Relaxed structures: CaYLiS3

In CaYLiS3, every Y atom was replaced by Sc, In, La or Lu. Each began in the structure of CaYLiS3, and the atoms and the lattice relaxed within its symmetry.

CaYLiS3 (C2/m), relaxed in r2SCAN:
{"group": "C2/m", "cell": {"a": 16.787, "b": 3.867, "c": 8.095, "beta": 104.28}, "sites": [["Ca", "4i", 0.1308, 0.5, 0.0642], ["Li", "4i", 0.0006, 0, 0.2997], ["S", "2a", 0, 0, 0], ["S", "2d", 0, 0.5, 0.5], ["S", "4i", 0.1664, 0, 0.352], ["S", "4i", 0.1765, 0, 0.8291], ["Y", "4i", 0.1661, 0.5, 0.5936]]}

CaYLiS3 (C2/m), relaxed in r2SCAN+rVV10:
{"group": "C2/m", "cell": {"a": 16.721, "b": 3.854, "c": 8.06, "beta": 104.3}, "sites": [["Ca", "4i", 0.1309, 0.5, 0.0646], ["Li", "4i", 0.0005, 0, 0.2997], ["S", "2a", 0, 0, 0], ["S", "2d", 0, 0.5, 0.5], ["S", "4i", 0.1661, 0, 0.3515], ["S", "4i", 0.1769, 0, 0.8303], ["Y", "4i", 0.1663, 0.5, 0.594]]}

CaScLiS3 (C2/m), relaxed in PBEsol:
{"group": "C2/m", "cell": {"a": 15.934, "b": 3.706, "c": 7.876, "beta": 104.28}, "sites": [["Ca", "4i", 0.1344, 0.5, 0.0661], ["Li", "4i", 0.0046, 0, 0.7003], ["S", "2a", 0, 0, 0], ["S", "2d", 0, 0.5, 0.5], ["S", "4i", 0.1687, 0, 0.36], ["S", "4i", 0.1768, 0, 0.8141], ["Sc", "4i", 0.1661, 0.5, 0.5865]]}

CaScLiS3 (C2/m), relaxed in r2SCAN+rVV10:
{"group": "C2/m", "cell": {"a": 16.083, "b": 3.733, "c": 7.926, "beta": 104.23}, "sites": [["Ca", "4i", 0.1342, 0.5, 0.0657], ["Li", "4i", 0.0042, 0, 0.7006], ["S", "2a", 0, 0, 0], ["S", "2d", 0, 0.5, 0.5], ["S", "4i", 0.1691, 0, 0.3604], ["S", "4i", 0.1768, 0, 0.8137], ["Sc", "4i", 0.166, 0.5, 0.5866]]}

CaInLiS3 (C2/m), relaxed in PBEsol:
{"group": "C2/m", "cell": {"a": 16.277, "b": 3.768, "c": 7.915, "beta": 104.11}, "sites": [["Ca", "4i", 0.1308, 0.5, 0.0625], ["In", "4i", 0.1675, 0.5, 0.5886], ["Li", "4i", 0.0076, 0, 0.7003], ["S", "2a", 0, 0, 0], ["S", "2d", 0, 0.5, 0.5], ["S", "4i", 0.1688, 0, 0.3543], ["S", "4i", 0.1802, 0, 0.8205]]}

CaInLiS3 (C2/m), relaxed in r2SCAN+rVV10:
{"group": "C2/m", "cell": {"a": 16.368, "b": 3.78, "c": 7.952, "beta": 104.05}, "sites": [["Ca", "4i", 0.1312, 0.5, 0.063], ["In", "4i", 0.1672, 0.5, 0.5884], ["Li", "4i", 0.0065, 0, 0.7003], ["S", "2a", 0, 0, 0], ["S", "2d", 0, 0.5, 0.5], ["S", "4i", 0.1691, 0, 0.3557], ["S", "4i", 0.1795, 0, 0.8188]]}

CaLaLiS3 (C2/m), relaxed in PBEsol:
{"group": "C2/m", "cell": {"a": 17.444, "b": 3.949, "c": 8.08, "beta": 105.2}, "sites": [["Ca", "4i", 0.1227, 0.5, 0.0675], ["La", "4i", 0.1671, 0.5, 0.6065], ["Li", "4i", 0.0006, 0, 0.6993], ["S", "2a", 0, 0, 0], ["S", "2d", 0, 0.5, 0.5], ["S", "4i", 0.1642, 0, 0.3459], ["S", "4i", 0.1697, 0, 0.8499]]}

CaLaLiS3 (C2/m), relaxed in r2SCAN+rVV10:
{"group": "C2/m", "cell": {"a": 17.646, "b": 3.975, "c": 8.142, "beta": 104.92}, "sites": [["Ca", "4i", 0.1227, 0.5, 0.0664], ["La", "4i", 0.1667, 0.5, 0.6055], ["Li", "4i", 0.0001, 0, 0.2997], ["S", "2a", 0, 0, 0], ["S", "2d", 0, 0.5, 0.5], ["S", "4i", 0.1649, 0, 0.3444], ["S", "4i", 0.1701, 0, 0.8491]]}

CaLuLiS3 (C2/m), relaxed in PBEsol:
{"group": "C2/m", "cell": {"a": 16.309, "b": 3.778, "c": 7.964, "beta": 104.36}, "sites": [["Ca", "4i", 0.1324, 0.5, 0.0652], ["Li", "4i", 0.0022, 0, 0.7004], ["Lu", "4i", 0.1663, 0.5, 0.5907], ["S", "2a", 0, 0, 0], ["S", "2d", 0, 0.5, 0.5], ["S", "4i", 0.1666, 0, 0.3543], ["S", "4i", 0.1772, 0, 0.8241]]}

CaLuLiS3 (C2/m), relaxed in r2SCAN+rVV10:
{"group": "C2/m", "cell": {"a": 16.446, "b": 3.802, "c": 8.011, "beta": 104.28}, "sites": [["Ca", "4i", 0.1324, 0.5, 0.0648], ["Li", "4i", 0.0015, 0, 0.7008], ["Lu", "4i", 0.166, 0.5, 0.5905], ["S", "2a", 0, 0, 0], ["S", "2d", 0, 0.5, 0.5], ["S", "4i", 0.1672, 0, 0.3548], ["S", "4i", 0.1771, 0, 0.8232]]}

CaLaLiS3 (C2/m), held on the lattice of CaYLiS3, relaxed in r2SCAN:
{"group": "C2/m", "cell": {"a": 16.787, "b": 3.867, "c": 8.095, "beta": 104.28}, "sites": [["Ca", "4i", 0.1267, 0.5, 0.0701], ["La", "4i", 0.1682, 0.5, 0.6099], ["Li", "4i", 0.0042, 0, 0.2999], ["S", "2a", 0, 0, 0], ["S", "2d", 0, 0.5, 0.5], ["S", "4i", 0.1602, 0, 0.3444], ["S", "4i", 0.1757, 0, 0.8556]]}

CaLaLiS3 (C2/m), held on the lattice of CaYLiS3, relaxed in PBEsol:
{"group": "C2/m", "cell": {"a": 16.558, "b": 3.826, "c": 8.007, "beta": 104.43}, "sites": [["Ca", "4i", 0.1267, 0.5, 0.0723], ["La", "4i", 0.1689, 0.5, 0.6117], ["Li", "4i", 0.0022, 0, 0.3007], ["S", "2a", 0, 0, 0], ["S", "2d", 0, 0.5, 0.5], ["S", "4i", 0.1592, 0, 0.3456], ["S", "4i", 0.1757, 0, 0.8585]]}

CaLaLiS3 (C2/m), held on the lattice of CaYLiS3, relaxed in r2SCAN+rVV10:
{"group": "C2/m", "cell": {"a": 16.721, "b": 3.854, "c": 8.06, "beta": 104.3}, "sites": [["Ca", "4i", 0.1267, 0.5, 0.0708], ["La", "4i", 0.1685, 0.5, 0.6106], ["Li", "4i", 0.0037, 0, 0.3], ["S", "2a", 0, 0, 0], ["S", "2d", 0, 0.5, 0.5], ["S", "4i", 0.1598, 0, 0.3444], ["S", "4i", 0.1761, 0, 0.8571]]}
